Relaxed structures: IrB

The crystal structure of IrB was changed from P4/nmm to P-6m2, Cmcm or Pnma. The composition was held, and the atoms and the lattice relaxed within each structure's symmetry.

IrB (P4/nmm), relaxed in PBEsol (our DFT code):
{"group": "P4/nmm", "origin": 2, "cell": {"a": 2.845, "c": 5.206}, "sites": [["B", "2a", 0.25, 0.75, 0], ["Ir", "2c", 0.25, 0.25, 0.6968]]}

IrB (P4/nmm), relaxed in BEEF-vdW (VASP):
{"group": "P4/nmm", "origin": 2, "cell": {"a": 2.88, "c": 5.272}, "sites": [["B", "2a", 0.25, 0.75, 0], ["Ir", "2c", 0.25, 0.25, 0.6993]]}

IrB (P4/nmm), relaxed in LDA (Quantum ESPRESSO):
{"group": "P4/nmm", "origin": 2, "cell": {"a": 2.832, "c": 5.174}, "sites": [["B", "2a", 0.25, 0.75, 0], ["Ir", "2c", 0.25, 0.25, 0.6965]]}

IrB (P4/nmm), relaxed in HSE06 (our DFT code):
{"group": "P4/nmm", "origin": 2, "cell": {"a": 2.842, "c": 5.22}, "sites": [["B", "2a", 0.25, 0.75, 0], ["Ir", "2c", 0.25, 0.25, 0.7001]]}

IrB (P4/nmm), relaxed in HSEsol (our DFT code):
{"group": "P4/nmm", "origin": 2, "cell": {"a": 2.826, "c": 5.195}, "sites": [["B", "2a", 0.25, 0.75, 0], ["Ir", "2c", 0.25, 0.25, 0.699]]}

IrB (P4/nmm), relaxed in optB88-vdW (CP2K):
{"group": "P4/nmm", "origin": 2, "cell": {"a": 2.885, "c": 5.233}, "sites": [["B", "2a", 0.25, 0.75, 0], ["Ir", "2c", 0.25, 0.25, 0.6982]]}

IrB (P-6m2), relaxed in PBEsol (our DFT code):
{"group": "P-6m2", "cell": {"a": 3.018, "c": 2.696}, "sites": [["B", "1b", 0, 0, 0.5], ["Ir", "1e", "2/3", "1/3", 0]]}

IrB (P-6m2), relaxed in HSEsol (our DFT code):
{"group": "P-6m2", "cell": {"a": 2.999, "c": 2.684}, "sites": [["B", "1b", 0, 0, 0.5], ["Ir", "1e", "2/3", "1/3", 0]]}

IrB (P-6m2), relaxed in optB88-vdW (CP2K):
{"group": "P-6m2", "cell": {"a": 3.051, "c": 2.72}, "sites": [["B", "1b", 0, 0, 0.5], ["Ir", "1e", "2/3", "1/3", 0]]}

IrB (Cmcm), relaxed in PBEsol (our DFT code):
{"group": "Cmcm", "cell": {"a": 4.031, "b": 5.76, "c": 3.826}, "sites": [["B", "4c", 0, 0.4027, 0.25], ["Ir", "4c", 0, 0.2334, 0.75]]}

IrB (Cmcm), relaxed in LDA (Quantum ESPRESSO):
{"group": "Cmcm", "cell": {"a": 4.015, "b": 5.723, "c": 3.801}, "sites": [["B", "4c", 0, 0.4032, 0.25], ["Ir", "4c", 0, 0.2325, 0.75]]}

IrB (Cmcm), relaxed in optB88-vdW (CP2K):
{"group": "Cmcm", "cell": {"a": 4.022, "b": 5.835, "c": 3.965}, "sites": [["B", "4c", 0, 0.3951, 0.25], ["Ir", "4c", 0, 0.2428, 0.75]]}

IrB (Pnma), relaxed in LDA (Quantum ESPRESSO):
{"group": "Pnma", "cell": {"a": 5.718, "b": 3.806, "c": 4.015}, "sites": [["B", "4c", 0.0971, 0.25, 0.5105], ["Ir", "4c", 0.2328, 0.25, 0.0096]]}

IrB (Pnma), relaxed in HSEsol (our DFT code):
{"group": "Pnma", "cell": {"a": 5.712, "b": 3.813, "c": 4.013}, "sites": [["B", "4c", 0.0986, 0.25, 0.5097], ["Ir", "4c", 0.2343, 0.25, 0.0088]]}
